Crystal record: La2Mn4AlGa3C2 (I4mm)

La2Mn4AlGa3C2 was built from LaMn2Al2C (P4/mmm) by replacing 75% of the Al by Ga in an ordered pattern.

Method
The DFT code relaxed the cell in r2SCAN, with the DFT code's soft PAW datasets, plane waves to 500 eV, Gaussian smearing of 0.1 eV. A copy was also relaxed with PBEsol.

Computing times, on virtual CPUs of a shared AMD EPYC server
Method | k-points | One run
r2SCAN | 7×7×7 | 4.1 min on 1 CPU
PBEsol | 7×7×7 | 2.6 min on 1 CPU
PBEsol+DMFT (w2dynamics) | 6×6×6 | not given
One run is the wall time to compute the 12-atom cell from scratch, at fixed geometry with those k-points, plus any analysis of its bands, orbitals and charges, which differs between methods. DMFT's k-points and times are for primitive cells, which can have fewer atoms, and one run covers its bands and all the iterations of its loop.

r2SCAN tends to overstate a metal's moments. The formation energy's elemental references include diamond-cubic C and antiferromagnetic fcc Mn. Bulk La2Mn4AlGa3C2 was computed with parallel spins. At its relaxed geometry under PBEsol, the lower of two antiparallel starts ends within 15 meV per magnetic atom, so the true order is left open. That test may not hold for r2SCAN, which finds much larger moments.

Structure
data_La2Mn4AlGa3C2
_symmetry_space_group_name_H-M 'I4mm'
_symmetry_Int_Tables_number 107
_cell_length_a 5.818
_cell_length_b 5.818
_cell_length_c 11.458
_cell_angle_alpha 90
_cell_angle_beta 90
_cell_angle_gamma 90
loop_
_atom_site_label
_atom_site_fract_x
_atom_site_fract_y
_atom_site_fract_z
C1 0 0.5 0.2505
Ga1 0 0 0.1111
Ga2 0 0 0.6175
Ga3 0 0 0.3878
Al1 0 0 0.8834
Mn1 0.2473 0.2473 0.2496
La1 0 0.5 0.0005

Properties
Formation energy (eV/atom): r2SCAN gives −0.384, PBEsol gives −0.382
Spin moment per atom (μB): r2SCAN gives 0.87, PBEsol gives 0.24
Volume per atom (Å³): r2SCAN gives 16.16, PBEsol gives 14.51
Bulk modulus (GPa): PBEsol gives 145

It has no band gap in r2SCAN. The machine-learned potential MACE-MPA-0 disagrees on the bulk modulus, giving 101 GPa. Dynamical mean-field theory (PBEsol+DMFT in w2dynamics; U = 6 eV and J = 0.76 eV on Mn d; no 4f states) describes the paramagnet at 600 K. Such results depend on U and J. The paramagnet is a metal whose quasiparticles are damped, so its mass enhancement is rough. It has a mass enhancement of 3.6 and unscreened d moments of up to 1.7 μB.

Stability
At 0 K, r2SCAN finds no imaginary vibration at the zone centre. Its r2SCAN energy of mixing from LaMn2Al2C and LaMn2Ga2C in the P4/mmm structure is −10 meV/atom.